Relaxed structures: GeO2

In GeO2, every O atom was replaced by S, Se or Te. Each began in the structure of GeO2, and the atoms and the lattice relaxed within its symmetry.

GeO2 (P41212), relaxed in OFR2 (VASP):
{"group": "P4_12_12", "cell": {"a": 4.866, "c": 7.075}, "sites": [["Ge", "4a", 0.1664, 0.1664, 0], ["O", "8b", 0.1868, 0.7768, 0.464]]}

GeS2 (P41212), relaxed in AM05 (VASP):
{"group": "P4_12_12", "cell": {"a": 5.909, "c": 8.301}, "sites": [["Ge", "4a", 0.1702, 0.1702, 0], ["S", "8b", 0.2088, 0.7864, 0.4879]]}

GeS2 (P41212), relaxed in OFR2 (VASP):
{"group": "P4_12_12", "cell": {"a": 5.864, "c": 8.052}, "sites": [["Ge", "4a", 0.1651, 0.1651, 0], ["S", "8b", 0.2114, 0.7832, 0.0052]]}

GeSe2 (P41212), relaxed in AM05 (VASP):
{"group": "P4_12_12", "cell": {"a": 6.209, "c": 8.656}, "sites": [["Ge", "4a", 0.164, 0.164, 0], ["Se", "8b", 0.2092, 0.7791, 0.0067]]}

GeSe2 (P41212), relaxed in OFR2 (VASP):
{"group": "P4_12_12", "cell": {"a": 6.137, "c": 8.423}, "sites": [["Ge", "4a", 0.1591, 0.1591, 0], ["Se", "8b", 0.2083, 0.771, 0.0005]]}

GeTe2 (P41212), relaxed in r2SCAN (our DFT code):
{"group": "P4_12_12", "cell": {"a": 6.69, "c": 9.424}, "sites": [["Ge", "4a", 0.1562, 0.1562, 0], ["Te", "8b", 0.2103, 0.7662, 0.004]]}

GeTe2 (P41212), relaxed in OFR2 (VASP):
{"group": "P4_12_12", "cell": {"a": 6.572, "c": 9.147}, "sites": [["Ge", "4a", 0.1481, 0.1481, 0], ["Te", "8b", 0.2067, 0.7521, 0.9974]]}
